Relaxed structures: Ca2Al2O5

In Ca2Al2O5, one Ca atom in 8 was replaced by Rh, Ce or Gd. All runs used one cell of 36 atoms, in which the atoms and the lattice relaxed.

Ca2Al2O5 (Ima2), relaxed in PBEsol:
{"group": "Ima2", "cell": {"a": 14.333, "b": 5.402, "c": 5.223}, "sites": [["Al", "4a", 0, 0, 0.5097], ["Al", "4b", 0.25, 0.0739, 0.4604], ["Ca", "8c", 0.1071, 0.5252, 0.5029], ["O", "4b", 0.25, 0.1341, 0.1218], ["O", "8c", 0.0109, 0.2474, 0.2584], ["O", "8c", 0.1408, 0.5581, 0.0255]]}

Rh substituting for Ca in Ca2Al2O5 (Ima2), 1 in 8, spin-polarized, relaxed in PBEsol:
36
Lattice="-0.0022 5.4173 -5.2709 -0.0535 -5.3913 -5.2442 -7.0671 2.6747 -2.6736" pbc="T T T"
O -3.581 0.745 -11.176
O -5.141 3.009 -10.854
Al -7.035 2.702 -10.611
Al -3.642 2.335 -10.299
O -7.064 1.302 -9.372
O -0.194 1.427 -9.263
O -3.792 2.076 -8.507
O -5.15 -0.367 -8.128
O -2.114 -0.222 -8.128
O -5.011 4.963 -8.131
Ca -5.595 -2.581 -7.957
Al -7.071 -0.006 -8.009
Ca -1.609 -2.476 -7.922
Ca -1.617 2.791 -7.949
Al -3.68 0.469 -7.711
Rh -5.521 3.024 -7.544
O -6.726 1.399 -6.738
O -0.231 1.377 -6.672
O -6.903 6.704 -6.712
O -3.553 0.713 -5.937
Al -0.035 2.706 -5.366
O -2.053 -2.362 -5.25
Ca -5.562 -0.194 -5.303
Ca -1.446 -0.131 -5.317
Al -7.08 2.648 -5.312
O -1.989 2.998 -5.347
Ca -5.551 5.257 -5.291
O -5.103 3.015 -5.222
Ca -1.518 5.289 -5.238
Al -3.542 2.252 -5.053
O -6.919 1.293 -4.057
O -0.04 1.335 -4.03
O -3.523 1.883 -3.291
O -1.926 -0.36 -2.801
Al -3.485 0.335 -2.425
O -0.241 1.337 -1.383

Rh substituting for Ca in Ca2Al2O5 (Ima2), 1 in 8, spin-polarized, relaxed in HSE06:
36
Lattice="-0.008 5.4149 -5.2674 -0.0513 -5.3992 -5.2513 -7.0944 2.6787 -2.6742" pbc="T T T"
O -3.597 0.748 -11.189
O -5.163 2.992 -10.838
Al -7.055 2.699 -10.615
Al -3.662 2.321 -10.302
O -7.089 1.304 -9.373
O -3.805 2.057 -8.519
O -5.166 -0.356 -8.116
O -2.14 -0.231 -8.122
O -5.016 4.961 -8.11
Ca -5.612 -2.587 -7.968
Al -7.081 -0.007 -8.012
Ca -1.617 2.791 -7.966
Ca -1.617 -2.487 -7.911
Al -3.692 0.466 -7.713
Rh -5.553 3.021 -7.563
O -6.779 1.393 -6.737
O -0.228 1.373 -6.675
O -6.944 6.705 -6.71
O -3.575 0.729 -5.949
Al -0.062 2.705 -5.364
O -2.075 -2.377 -5.263
Ca -5.581 -0.193 -5.299
Ca -1.468 -0.139 -5.324
O -2.004 2.984 -5.348
Ca -5.577 5.259 -5.296
O -5.106 3.011 -5.232
Ca -1.531 5.291 -5.234
Al -3.555 2.25 -5.048
O -6.949 1.298 -4.057
O -0.183 -4.005 -4.003
O -0.04 1.328 -4.04
O -3.534 1.875 -3.299
O -1.937 -0.345 -2.786
Al -0.015 -0.028 -2.641
Al -3.496 0.343 -2.425
O -0.222 1.34 -1.386

Ce substituting for Ca in Ca2Al2O5 (Ima2), 1 in 8, spin-polarized, relaxed in PBEsol:
36
Lattice="-0.0015 5.3859 -5.2445 0.0196 -5.4039 -5.2632 -7.2332 2.7068 -2.6098" pbc="T T T"
O -3.598 0.735 -11.225
O -5.163 3.024 -10.55
Al -3.567 2.292 -10.369
O -7.021 1.369 -9.199
O -0.176 1.353 -9.211
O -3.517 1.778 -8.657
O -5.182 -0.344 -7.974
O -5.298 5.201 -8.033
Ca -5.666 -2.609 -7.908
Ca -1.545 -2.648 -7.93
O -1.992 -0.398 -7.945
Al -0.039 -0.017 -7.927
Ce -5.527 2.836 -7.868
Ca -1.619 2.871 -7.866
Al -3.575 0.295 -7.674
O -0.15 1.316 -6.591
O -7.058 1.352 -6.6
O -7.069 6.759 -6.564
O -3.624 0.774 -5.946
O -1.994 -2.369 -5.407
Al -0.03 -2.717 -5.297
Ca -5.703 -0.101 -5.273
Ca -1.564 -0.107 -5.262
Al -0.023 2.727 -5.286
O -5.255 2.982 -5.279
O -1.974 2.965 -5.248
Ca -5.669 5.297 -5.214
Ca -1.581 5.265 -5.243
Al -3.614 2.337 -5.056
O -7.164 1.382 -3.967
O -0.066 1.367 -3.976
O -3.634 1.937 -3.293
O -1.953 -0.205 -2.821
Al -0.026 0.016 -2.649
Al -3.615 0.317 -2.463
O -0.168 1.351 -1.335

Gd substituting for Ca in Ca2Al2O5 (Ima2), 1 in 8, spin-polarized, relaxed in PBEsol:
36
Lattice="-0.0032 5.3876 -5.2365 0.0103 -5.3967 -5.246 -7.2093 2.7028 -2.6134" pbc="T T T"
O -3.598 0.75 -11.184
O -5.166 3.039 -10.517
Al -3.579 2.305 -10.325
O -7.006 1.378 -9.189
O -0.174 1.366 -9.193
O -3.578 1.852 -8.59
O -2.001 -0.36 -7.964
O -5.176 -0.339 -7.971
O -5.245 5.133 -8.044
Ca -5.654 -2.59 -7.902
Ca -1.551 -2.62 -7.915
Al -0.023 -0.005 -7.913
Gd -5.588 2.845 -7.881
Ca -1.611 2.858 -7.849
Al -3.584 0.329 -7.66
O -0.153 1.312 -6.571
O -7.018 1.364 -6.609
O -7.023 6.751 -6.569
O -3.607 0.753 -5.918
O -2.002 -2.363 -5.368
Al -0.025 -2.706 -5.285
Ca -5.678 -0.096 -5.263
Al -0.017 2.718 -5.277
O -5.248 2.965 -5.287
Ca -1.565 -0.105 -5.245
O -1.959 2.956 -5.233
Ca -5.646 5.272 -5.218
Ca -1.573 5.257 -5.237
Al -3.606 2.336 -5.06
O -7.129 1.368 -3.969
O -0.063 1.363 -3.972
O -3.625 1.937 -3.287
O -1.964 -0.235 -2.819
Al -0.014 0.009 -2.652
Al -3.602 0.329 -2.448
O -0.177 1.348 -1.339

Gd substituting for Ca in Ca2Al2O5 (Ima2), 1 in 8, spin-polarized, relaxed in HSE06:
36
Lattice="-0.0071 5.3928 -5.2457 0.0098 -5.4044 -5.2577 -7.209 2.7076 -2.6209" pbc="T T T"
O -3.603 0.777 -11.235
O -5.148 3.057 -10.517
Al -3.581 2.298 -10.348
O -6.996 1.379 -9.208
O -0.184 1.367 -9.206
O -3.596 1.806 -8.639
O -5.256 5.159 -8.083
O -5.162 -0.358 -7.976
O -2.012 -0.373 -7.97
Ca -5.651 -2.605 -7.922
Al -0.035 -0.008 -7.926
Gd -5.586 2.876 -7.897
Ca -1.651 2.879 -7.852
Al -3.585 0.323 -7.674
O -0.152 1.306 -6.579
O -7.007 1.377 -6.638
O -7.021 6.768 -6.581
O -3.605 0.775 -5.952
O -2.011 -2.366 -5.365
Al -0.034 -2.712 -5.294
Ca -5.689 -0.08 -5.286
Ca -1.569 -0.102 -5.253
Al -0.022 2.728 -5.284
O -5.253 2.947 -5.275
O -1.949 2.935 -5.198
Ca -5.636 5.276 -5.215
Ca -1.587 5.259 -5.241
Al -3.606 2.337 -5.076
O -7.161 1.37 -3.983
O -0.024 1.362 -3.984
O -3.63 1.916 -3.314
O -1.953 -0.199 -2.848
Al -0.015 0.011 -2.655
Ca -1.568 2.762 -2.684
Al -3.601 0.316 -2.457
O -0.178 1.355 -1.34
